Relaxed structures: LiTbSe2

Films of LiTbSe2 with (10-10) faces were cut to different thicknesses. Each has the bulk's composition, and bare surfaces. The in-plane lattice was held at the bulk's, and all atoms relaxed.

The (10-10) surface of LiTbSe2 (R-3m), 3.5 Å film, spin-polarized, relaxed in PBEsol:
12
Lattice="19.0918 0 0 0 4.0302 0 0 0 15.3269" pbc="T T F"
Se 12.422 2.015 5.926
Li 18.151 2.015 6.92
Se 16.549 0 7.045
Se 1.461 2.015 6.986
Tb 14.774 2.015 7.305
Tb 3.182 0 7.663
Li 12.728 0 7.663
Tb 10.682 2.015 8.022
Se 8.906 0 8.282
Se 4.903 2.015 8.341
Li 7.305 2.015 8.407
Se 13.033 2.015 9.401

The (10-10) surface of LiTbSe2 (R-3m), 4.7 Å film, spin-polarized, relaxed in PBEsol:
16
Lattice="19.0918 0 0 0 4.0302 0 0 0 16.4903" pbc="T T F"
Se 3.104 2.015 4.399
Li 0.834 2.015 5.351
Tb 3.402 0 6.193
Se 15.239 0 6.666
Se 0.715 0 6.831
Li 7.148 2.015 7.537
Se 4.644 2.015 7.84
Tb 17.521 0 8.242
Tb 14.299 2.015 8.248
Se 8.084 0 8.651
Li 5.58 0 8.953
Se 12.013 2.015 9.66
Se 16.58 2.015 9.824
Tb 9.325 2.015 10.297
Li 11.894 0 11.139
Se 9.624 0 12.091
